Relaxed structures: MgSnO2

Hydrostatic pressure was applied to MgSnO2. The atoms and the lattice relaxed at each pressure.

MgSnO2 (Imma), at 2 GPa, relaxed in PBE+D3(BJ) (VASP):
{"group": "Imma", "cell": {"a": 5.502, "b": 5.556, "c": 8.122}, "sites": [["Mg", "4e", 0, 0.25, 0.2137], ["O", "8g", 0.25, 0.0051, 0.75], ["Sn", "4e", 0, 0.25, 0.6184]]}

MgSnO2 (Imma), at 4 GPa, relaxed in PBE+D3(BJ) (VASP):
{"group": "Imma", "cell": {"a": 5.474, "b": 5.533, "c": 7.889}, "sites": [["Mg", "4e", 0, 0.25, 0.2105], ["O", "8g", 0.25, 0.0057, 0.75], ["Sn", "4e", 0, 0.25, 0.6151]]}

MgSnO2 (Imma), at 8 GPa, relaxed in PBE+D3(BJ) (VASP):
{"group": "Imma", "cell": {"a": 5.42, "b": 5.493, "c": 7.567}, "sites": [["Mg", "4e", 0, 0.25, 0.2031], ["O", "8g", 0.25, 0.0063, 0.75], ["Sn", "4e", 0, 0.25, 0.6103]]}
